Relaxed structures: CdI2

In CdI2, one I atom in 30 (site 2 of 5) was replaced by Cl, Se or Te. All runs used one cell of 45 atoms, in which the atoms and the lattice relaxed.

CdI2 (P-3m1), relaxed in r2SCAN+D3(BJ):
{"group": "P-3m1", "cell": {"a": 4.256, "c": 34.623}, "sites": [["Cd", "1a", 0, 0, 0], ["Cd", "2c", 0, 0, 0.4], ["Cd", "2d", "1/3", "2/3", 0.8], ["I", "2c", 0, 0, 0.2497], ["I", "2d", "1/3", "2/3", 0.1504], ["I", "2d", "1/3", "2/3", 0.3504], ["I", "2d", "1/3", "2/3", 0.5504], ["I", "2d", "1/3", "2/3", 0.9504]]}

Cl substituting for I (site 2 of 5) in CdI2 (P-3m1), 1 in 30, relaxed in r2SCAN+D3(BJ):
{"group": "P31m", "cell": {"a": 7.348, "c": 34.555}, "sites": [["Cd", "1a", 0, 0, 0.1993], ["Cd", "2b", "1/3", "2/3", 0.1982], ["Cd", "3c", 0, 0.3332, 0.8011], ["Cd", "3c", 0, 0.6667, 0.6003], ["Cd", "3c", 0, 0.6667, 0.3994], ["Cd", "3c", 0, 0.6758, 0.0021], ["Cl", "1a", 0, 0, 0.0406], ["I", "1a", 0, 0, 0.4493], ["I", "1a", 0, 0, 0.6502], ["I", "1a", 0, 0, 0.851], ["I", "2b", "1/3", "2/3", 0.0509], ["I", "2b", "1/3", "2/3", 0.4493], ["I", "2b", "1/3", "2/3", 0.6502], ["I", "2b", "1/3", "2/3", 0.851], ["I", "3c", 0, 0.331, 0.1487], ["I", "3c", 0, 0.3333, 0.3495], ["I", "3c", 0, 0.3333, 0.5504], ["I", "3c", 0, 0.3343, 0.9522], ["I", "3c", 0, 0.6653, 0.2485], ["I", "3c", 0, 0.6666, 0.7513]]}

Cl substituting for I (site 2 of 5) in CdI2 (P-3m1), 1 in 30, relaxed in rVV10:
{"group": "P31m", "cell": {"a": 7.446, "c": 33.961}, "sites": [["Cd", "1a", 0, 0, 0.1997], ["Cd", "2b", "1/3", "2/3", 0.1976], ["Cd", "3c", 0, 0.3332, 0.8012], ["Cd", "3c", 0, 0.6667, 0.6002], ["Cd", "3c", 0, 0.6667, 0.3994], ["Cd", "3c", 0, 0.6763, 0.0023], ["Cl", "1a", 0, 0, 0.0429], ["I", "1a", 0, 0, 0.4511], ["I", "1a", 0, 0, 0.6519], ["I", "1a", 0, 0, 0.8529], ["I", "2b", "1/3", "2/3", 0.0526], ["I", "2b", "1/3", "2/3", 0.4511], ["I", "2b", "1/3", "2/3", 0.6519], ["I", "2b", "1/3", "2/3", 0.853], ["I", "3c", 0, 0.3293, 0.1466], ["I", "3c", 0, 0.3332, 0.3477], ["I", "3c", 0, 0.3333, 0.5485], ["I", "3c", 0, 0.3337, 0.9507], ["I", "3c", 0, 0.6643, 0.25], ["I", "3c", 0, 0.6665, 0.7496]]}

Se substituting for I (site 2 of 5) in CdI2 (P-3m1), 1 in 30, spin-polarized, relaxed in r2SCAN+D3(BJ):
{"group": "P31m", "cell": {"a": 7.374, "c": 34.448}, "sites": [["Cd", "1a", 0, 0, 0.1996], ["Cd", "2b", "1/3", "2/3", 0.1979], ["Cd", "3c", 0, 0.3332, 0.8013], ["Cd", "3c", 0, 0.666, 0.003], ["Cd", "3c", 0, 0.6667, 0.6003], ["Cd", "3c", 0, 0.6667, 0.3993], ["I", "1a", 0, 0, 0.4491], ["I", "1a", 0, 0, 0.6501], ["I", "1a", 0, 0, 0.8513], ["I", "2b", "1/3", "2/3", 0.0524], ["I", "2b", "1/3", "2/3", 0.4491], ["I", "2b", "1/3", "2/3", 0.6501], ["I", "2b", "1/3", "2/3", 0.8511], ["I", "3c", 0, 0.3299, 0.1486], ["I", "3c", 0, 0.3332, 0.3494], ["I", "3c", 0, 0.3333, 0.5504], ["I", "3c", 0, 0.3396, 0.9518], ["I", "3c", 0, 0.6646, 0.2483], ["I", "3c", 0, 0.6667, 0.7514], ["Se", "1a", 0, 0, 0.037]]}

Se substituting for I (site 2 of 5) in CdI2 (P-3m1), 1 in 30, spin-polarized, relaxed in rVV10:
{"group": "P31m", "cell": {"a": 7.475, "c": 33.772}, "sites": [["Cd", "1a", 0, 0, 0.1997], ["Cd", "2b", "1/3", "2/3", 0.1965], ["Cd", "3c", 0, 0.3329, 0.8019], ["Cd", "3c", 0, 0.6667, 0.6003], ["Cd", "3c", 0, 0.6668, 0.3991], ["Cd", "3c", 0, 0.6724, 0.0038], ["I", "1a", 0, 0, 0.4508], ["I", "1a", 0, 0, 0.6521], ["I", "1a", 0, 0, 0.8537], ["I", "2b", "1/3", "2/3", 0.054], ["I", "2b", "1/3", "2/3", 0.4507], ["I", "2b", "1/3", "2/3", 0.6521], ["I", "2b", "1/3", "2/3", 0.8535], ["I", "3c", 0, 0.3268, 0.1458], ["I", "3c", 0, 0.333, 0.3472], ["I", "3c", 0, 0.3333, 0.5485], ["I", "3c", 0, 0.3416, 0.9503], ["I", "3c", 0, 0.6627, 0.2493], ["I", "3c", 0, 0.6665, 0.75], ["Se", "1a", 0, 0, 0.0412]]}

Te substituting for I (site 2 of 5) in CdI2 (P-3m1), 1 in 30, spin-polarized, relaxed in r2SCAN+D3(BJ):
{"group": "P31m", "cell": {"a": 7.396, "c": 34.402}, "sites": [["Cd", "1a", 0, 0, 0.1999], ["Cd", "2b", "1/3", "2/3", 0.1983], ["Cd", "3c", 0, 0.3333, 0.8008], ["Cd", "3c", 0, 0.6573, 0.0025], ["Cd", "3c", 0, 0.6667, 0.6], ["Cd", "3c", 0, 0.6667, 0.3994], ["I", "1a", 0, 0, 0.4491], ["I", "1a", 0, 0, 0.6497], ["I", "1a", 0, 0, 0.8507], ["I", "2b", "1/3", "2/3", 0.0528], ["I", "2b", "1/3", "2/3", 0.4491], ["I", "2b", "1/3", "2/3", 0.6497], ["I", "2b", "1/3", "2/3", 0.8505], ["I", "3c", 0, 0.3299, 0.149], ["I", "3c", 0, 0.3332, 0.3496], ["I", "3c", 0, 0.3333, 0.5502], ["I", "3c", 0, 0.3384, 0.9513], ["I", "3c", 0, 0.6645, 0.2485], ["I", "3c", 0, 0.6668, 0.751], ["Te", "1a", 0, 0, 0.0425]]}

Te substituting for I (site 2 of 5) in CdI2 (P-3m1), 1 in 30, spin-polarized, relaxed in rVV10:
{"group": "P31m", "cell": {"a": 7.488, "c": 33.825}, "sites": [["Cd", "1a", 0, 0, 0.2002], ["Cd", "2b", "1/3", "2/3", 0.1977], ["Cd", "3c", 0, 0.3331, 0.801], ["Cd", "3c", 0, 0.6659, 0.0026], ["Cd", "3c", 0, 0.6667, 0.6], ["Cd", "3c", 0, 0.6668, 0.3995], ["I", "1a", 0, 0, 0.451], ["I", "1a", 0, 0, 0.6515], ["I", "1a", 0, 0, 0.8527], ["I", "2b", "1/3", "2/3", 0.054], ["I", "2b", "1/3", "2/3", 0.4509], ["I", "2b", "1/3", "2/3", 0.6516], ["I", "2b", "1/3", "2/3", 0.8524], ["I", "3c", 0, 0.3281, 0.1468], ["I", "3c", 0, 0.3331, 0.3477], ["I", "3c", 0, 0.3334, 0.5484], ["I", "3c", 0, 0.341, 0.9495], ["I", "3c", 0, 0.6636, 0.2501], ["I", "3c", 0, 0.6668, 0.7493], ["Te", "1a", 0, 0, 0.0472]]}
